Relaxed structures: ScTaO4

In ScTaO4, every Sc atom was replaced by Al or La. Each began in the structure of ScTaO4, and the atoms and the lattice relaxed within its symmetry.

AlTaO4 (Cmc21), held on the lattice of ScTaO4, relaxed in PBEsol (VASP):
{"group": "Cmc2_1", "cell": {"a": 3.718, "b": 15.715, "c": 5.199}, "sites": [["Al", "4a", 0, 0.2406, 0.0022], ["O", "4a", 0, 0.125, 0.8782], ["O", "4a", 0, 0.2648, 0.3699], ["O", "4a", 0, 0.3529, 0.9529], ["O", "4a", 0, 0.4863, 0.5948], ["Ta", "4a", 0, 0.4122, 0.2685]]}
